Relaxed structures: ZnTiO3

In ZnTiO3, one Zn atom in 8 was replaced by Mg, Cr or Mo. All runs used one cell of 40 atoms, in which the atoms and the lattice relaxed.

Mg substituting for Zn in ZnTiO3 (R3c), 1 in 8, relaxed in r2SCAN:
{"group": "R3", "cell": {"a": 10.162, "c": 13.752}, "sites": [["Mg", "3a", 0, 0, 0.992], ["O", "9b", 0.0207, 0.8492, 0.7166], ["O", "9b", 0.0212, 0.672, 0.2163], ["O", "9b", 0.0214, 0.1718, 0.2169], ["O", "9b", 0.022, 0.3497, 0.7172], ["O", "9b", 0.15, 0.4787, 0.2169], ["O", "9b", 0.151, 0.6715, 0.716], ["O", "9b", 0.1601, 0.0165, 0.8848], ["O", "9b", 0.1618, 0.1452, 0.3833], ["Ti", "3a", 0, 0, 0.2795], ["Ti", "3a", 0, 0, 0.7781], ["Ti", "9b", 0.0007, 0.501, 0.2793], ["Ti", "9b", 0.0015, 0.5019, 0.7787], ["Zn", "3a", 0, 0, 0.4992], ["Zn", "9b", 0.0005, 0.4993, 0.4995], ["Zn", "9b", 0.0008, 0.4996, 0.9993]]}

Mg substituting for Zn in ZnTiO3 (R3c), 1 in 8, relaxed in PBEsol:
{"group": "R3", "cell": {"a": 10.142, "c": 13.716}, "sites": [["Mg", "3a", 0, 0, 0.9927], ["O", "9b", 0.0209, 0.8494, 0.7164], ["O", "9b", 0.0214, 0.6721, 0.2161], ["O", "9b", 0.0216, 0.1717, 0.2165], ["O", "9b", 0.0222, 0.35, 0.7169], ["O", "9b", 0.15, 0.4784, 0.2166], ["O", "9b", 0.1502, 0.6718, 0.7159], ["O", "9b", 0.1602, 0.0167, 0.8846], ["O", "9b", 0.1616, 0.1449, 0.3831], ["Ti", "3a", 0, 0, 0.2798], ["Ti", "3a", 0, 0, 0.7785], ["Ti", "9b", 0.0008, 0.5011, 0.2797], ["Ti", "9b", 0.0013, 0.5019, 0.7791], ["Zn", "3a", 0, 0, 0.4996], ["Zn", "9b", 0.0007, 0.4994, 0.4999], ["Zn", "9b", 0.0008, 0.4995, 0.9996]]}

Cr substituting for Zn in ZnTiO3 (R3c), 1 in 8, spin-polarized, relaxed in r2SCAN:
{"group": "R3", "cell": {"a": 10.154, "c": 13.757}, "sites": [["Cr", "3a", 0, 0, 0.9818], ["O", "9b", 0.0193, 0.8465, 0.7151], ["O", "9b", 0.0195, 0.6726, 0.2146], ["O", "9b", 0.0217, 0.1725, 0.2183], ["O", "9b", 0.0245, 0.3484, 0.7182], ["O", "9b", 0.1484, 0.478, 0.2158], ["O", "9b", 0.1558, 0.0143, 0.8858], ["O", "9b", 0.1584, 0.6688, 0.7136], ["O", "9b", 0.1627, 0.1446, 0.3833], ["Ti", "3a", 0, 0, 0.2807], ["Ti", "3a", 0, 0, 0.7764], ["Ti", "9b", 0.0019, 0.5018, 0.7808], ["Ti", "9b", 0.0039, 0.5047, 0.2819], ["Zn", "3a", 0, 0, 0.4987], ["Zn", "9b", 0.0036, 0.4988, 0.0003], ["Zn", "9b", 0.1645, 0.3336, 0.834]]}

Mo substituting for Zn in ZnTiO3 (R3c), 1 in 8, spin-polarized, relaxed in r2SCAN:
{"group": "R3", "cell": {"a": 10.205, "c": 13.743}, "sites": [["Mo", "3a", 0, 0, 0.9769], ["O", "9b", 0.0204, 0.6706, 0.2154], ["O", "9b", 0.0211, 0.3495, 0.7176], ["O", "9b", 0.0233, 0.1722, 0.2172], ["O", "9b", 0.0234, 0.8476, 0.7164], ["O", "9b", 0.1522, 0.4789, 0.2171], ["O", "9b", 0.1523, 0.6688, 0.7155], ["O", "9b", 0.1616, 0.1453, 0.3833], ["O", "9b", 0.1681, 0.0138, 0.8821], ["Ti", "3a", 0, 0, 0.2795], ["Ti", "3a", 0, 0, 0.7849], ["Ti", "9b", 0.0067, 0.5063, 0.2823], ["Ti", "9b", 0.1663, 0.3357, 0.1137], ["Zn", "3a", 0, 0, 0.5002], ["Zn", "9b", 0.1667, 0.3339, 0.335], ["Zn", "9b", 0.1687, 0.8293, 0.8316]]}

Mo substituting for Zn in ZnTiO3 (R3c), 1 in 8, spin-polarized, relaxed in PBEsol:
{"group": "R3", "cell": {"a": 10.149, "c": 13.759}, "sites": [["Mo", "3a", 0, 0, 0.9754], ["O", "9b", 0.0179, 0.6688, 0.2146], ["O", "9b", 0.0228, 0.8483, 0.7141], ["O", "9b", 0.0232, 0.3513, 0.7176], ["O", "9b", 0.0247, 0.1726, 0.2183], ["O", "9b", 0.1495, 0.4767, 0.2169], ["O", "9b", 0.1558, 0.6675, 0.7157], ["O", "9b", 0.1615, 0.1463, 0.3839], ["O", "9b", 0.1639, 0.0101, 0.8798], ["Ti", "3a", 0, 0, 0.282], ["Ti", "3a", 0, 0, 0.7812], ["Ti", "9b", 0.1635, 0.8287, 0.617], ["Ti", "9b", 0.1676, 0.3389, 0.1163], ["Zn", "3a", 0, 0, 0.5063], ["Zn", "9b", 0.1652, 0.3345, 0.3343], ["Zn", "9b", 0.171, 0.8283, 0.831]]}
